Magnetic moments of NaMn2SnF9 (C2/c)

The starting structure is that of NaPbFe2F9 (C2/c), with Fe replaced by Mn, and Pb replaced by Sn.

Method
VASP relaxed the atoms and the lattice in PBE+U, with PBE PAW potentials (F, Na_pv, Mn_pv, Sn_d), a 520 eV cutoff, Gaussian smearing of 0.05 eV, U = 3.9 eV on Mn d and 4×4×3 k-points along the computed cell's own vectors. r2SCAN was run once at that geometry, with no U, from the same starting spins. The spins are collinear and spin–orbit coupling is left out, so no moment has an orbital part. An atom's moment is the part within a sphere round it, so the atoms' moments needn't add up to the cell's. In a test, such moments on V to Ni lay typically 0.2 to 0.4 μB from measured ordered moments. In a test, a search of spin orders like the one below ended with antiparallel spins for three in four known antiferromagnets, and with parallel ones for seven in eight ferromagnets.

Computing times, on virtual CPUs of a shared Intel Xeon server
Method | k-points | Work | Runs | Total CPU time
PBE+U (VASP) | 4×4×3 | 1 cell of 26 atoms, relaxed | 4 | 3.5 h
r2SCAN (VASP) | 4×4×3 | 1 cell of 26 atoms, fixed geometry | 1 | 2 h
A total includes any relaxation, mostly from another method's geometry, and further runs for band edges, spin states, other properties or references, whose cells and meshes can differ.

A machine-learned potential finds that the relaxed structure, once disturbed, distorts and gains about 19 meV per atom or more. The PBE+U formation energy is against the pure elements, each relaxed by the same method but with no U on Mn. It includes the fitted corrections of Wang et al. (2021) that the Materials Project uses: −0.462 eV for each F and −1.668 eV for each Mn. In a test on known compounds, such values lay typically 0.05 eV per atom from measured enthalpies, and over 0.18 in one case of ten. It doesn't show whether the crystal is stable against other compounds.

Structure
The crystal is monoclinic (C2/c). Its 26-atom cell in extended XYZ format, in Å:
26
Lattice="3.5362 -6.6457 0.0248 3.5362 6.6457 0.0248 -0.3787 0 7.7382" pbc="T T T"
F 3.562 -4.827 3.525
F 3.131 4.827 4.263
F 3.321 -4.827 0.394
F 3.373 4.827 7.394
F 3.442 6.24 1.959
F 3.252 -6.24 5.828
F 4.874 -2.542 2.164
F 1.82 2.542 5.624
F 2.01 -2.542 1.755
F 4.684 2.542 6.033
F 3.008 2.288 3.329
F 3.686 -2.288 4.459
F 3.875 2.288 0.59
F 2.819 -2.288 7.198
F 4.666 -0.272 7.71
F 2.028 0.272 0.078
F 1.838 -0.272 3.947
F 4.855 0.272 3.841
Na 1.768 3.323 0.012
Na 1.579 -3.323 3.882
Mn -0.189 0 3.869
Mn 0 0 0
Mn 1.579 3.323 3.882
Mn 1.768 -3.323 0.012
Sn 3.442 -0.558 1.959
Sn 3.252 0.558 5.828

Spin moments in μB, in the same order of atoms:
PBE+U: 0.01 0.01 0.01 0.01 0.03 0.03 0.00 0.00 0.00 0.00 0.00 0.00 0.00 0.00 0.02 0.02 0.02 0.02 0.00 0.00 3.88 3.88 3.84 3.84 0.00 0.00
r2SCAN: 0.03 0.03 0.03 0.03 0.05 0.05 0.01 0.01 0.01 0.01 0.01 0.01 0.01 0.01 0.03 0.03 0.03 0.03 0.00 0.00 3.82 3.82 3.74 3.74 0.00 0.00

Results
Property | Method and value
Net spin moment of the 26-atom cell | PBE+U gives 16.00 μB, r2SCAN gives 16.01 μB
Formation energy | PBE+U gives −2.779 eV/atom
Volume | PBE+U gives 13.99 Å³ per atom

In PBE+U the state given has parallel spins, and a gap at the computed k-points. Its spins started with sizes of 5 μB on Mn. The crystal was first relaxed from a start with parallel spins, and two other patterns of signs were then tried at that geometry. The first state is the one given. The nearest other had antiparallel spins that cancel, and lay 11 meV per atom of Mn above it. An order that wasn't tried may lie lower. The relaxation kept the symmetry of the atoms and their starting spins. Any distortions of under 0.02 Å were then averaged out.